Relaxed structures: DyAl3

Films of DyAl3 with (111) faces were cut to different thicknesses. Each has the bulk's composition, and bare surfaces. The in-plane lattice was held at the bulk's, and all atoms relaxed.

DyAl3 (Pm-3m), spin-polarized, relaxed in PBEsol (our DFT code):
{"group": "Pm-3m", "cell": {"a": 4.202}, "sites": [["Al", "3c", 0, 0.5, 0.5], ["Dy", "1a", 0, 0, 0]]}

DyAl3 (Pm-3m), spin-polarized, relaxed in r2SCAN (our DFT code):
{"group": "Pm-3m", "cell": {"a": 4.233}, "sites": [["Al", "3c", 0, 0.5, 0.5], ["Dy", "1a", 0, 0, 0]]}

DyAl3 (Pm-3m), spin-polarized, relaxed in mBEEF (VASP):
{"group": "Pm-3m", "cell": {"a": 4.228}, "sites": [["Al", "3c", 0, 0.5, 0.5], ["Dy", "1a", 0, 0, 0]]}

DyAl3 (Pm-3m), spin-polarized, relaxed in MS-B86bl (VASP):
{"group": "Pm-3m", "cell": {"a": 4.249}, "sites": [["Al", "3c", 0, 0.5, 0.5], ["Dy", "1a", 0, 0, 0]]}

The (111) surface of DyAl3 (Pm-3m), 4.9 Å film, spin-polarized, relaxed in PBEsol (our DFT code):
8
Lattice="5.9423 0 0 -2.9712 5.1462 0 0 0 15.4259" pbc="T T F"
Dy 2.971 1.715 6.116
Al 0 1.691 6.617
Al -1.506 4.301 6.617
Al 1.506 4.301 6.617
Al 1.465 0.846 8.809
Al 4.478 0.846 8.809
Al 2.971 3.455 8.809
Dy 0 3.431 9.31

The (111) surface of DyAl3 (Pm-3m), 4.9 Å film, spin-polarized, relaxed in r2SCAN (our DFT code):
8
Lattice="5.9866 0 0 -2.9933 5.1845 0 0 0 15.4259" pbc="T T F"
Dy 2.993 1.728 6.051
Al 0 1.704 6.631
Al -1.517 4.332 6.631
Al 1.517 4.332 6.631
Al 1.476 0.852 8.795
Al 4.511 0.852 8.795
Al 2.993 3.48 8.795
Dy 0 3.456 9.375

The (111) surface of DyAl3 (Pm-3m), 7.3 Å film, spin-polarized, relaxed in PBEsol (our DFT code):
12
Lattice="5.9423 0 0 -2.9712 5.1462 0 0 0 17.8518" pbc="T T F"
Dy 2.971 1.715 6.409
Al 0 1.612 6.54
Al -1.575 4.34 6.54
Al 1.575 4.34 6.54
Al 1.486 0.858 8.926
Al 4.457 0.858 8.926
Dy 0 3.431 8.926
Al 2.971 3.431 8.926
Al 2.971 0.103 11.312
Al 1.575 2.521 11.312
Al 4.367 2.521 11.312
Dy 0 0 11.442

The (111) surface of DyAl3 (Pm-3m), 7.3 Å film, spin-polarized, relaxed in r2SCAN (our DFT code):
12
Lattice="5.9866 0 0 -2.9933 5.1845 0 0 0 17.8518" pbc="T T F"
Dy 2.993 1.728 6.352
Al 0 1.602 6.565
Al -1.606 4.384 6.565
Al 1.606 4.384 6.565
Al 1.497 0.864 8.926
Al 4.49 0.864 8.926
Dy 0 3.456 8.926
Al 2.993 3.456 8.926
Al 2.993 0.126 11.287
Al 1.606 2.529 11.287
Al 4.381 2.529 11.287
Dy 0 0 11.499

The (111) surface of DyAl3 (Pm-3m), 9.7 Å film, spin-polarized, relaxed in PBEsol (our DFT code):
16
Lattice="5.9423 0 0 -2.9712 5.1462 0 0 0 20.2776" pbc="T T F"
Dy 2.971 1.715 6.357
Al 0 1.622 6.553
Al -1.566 4.335 6.553
Al 1.566 4.335 6.553
Al 1.487 0.858 8.89
Al 4.455 0.858 8.89
Dy 0 3.431 8.949
Al 2.971 3.429 8.89
Dy 0 0 11.328
Al 2.971 0.001 11.387
Al 1.487 2.572 11.387
Al 4.455 2.572 11.387
Al 0 1.808 13.724
Al -1.405 4.242 13.724
Al 1.405 4.242 13.724
Dy 2.971 1.715 13.92

The (111) surface of DyAl3 (Pm-3m), 9.7 Å film, spin-polarized, relaxed in r2SCAN (our DFT code):
16
Lattice="5.9866 0 0 -2.9933 5.1845 0 0 0 20.2776" pbc="T T F"
Dy 2.993 1.728 6.309
Al 0 1.616 6.536
Al -1.594 4.377 6.536
Al 1.594 4.377 6.536
Al 1.496 0.864 8.869
Al 4.491 0.864 8.869
Dy 0 3.456 8.942
Al 2.993 3.457 8.869
Dy 0 0 11.335
Al -1.496 2.593 11.409
Al 1.496 2.593 11.409
Al 0 5.184 11.409
Al 0 1.841 13.741
Al -1.399 4.264 13.741
Al 1.399 4.264 13.741
Dy 2.993 1.728 13.968
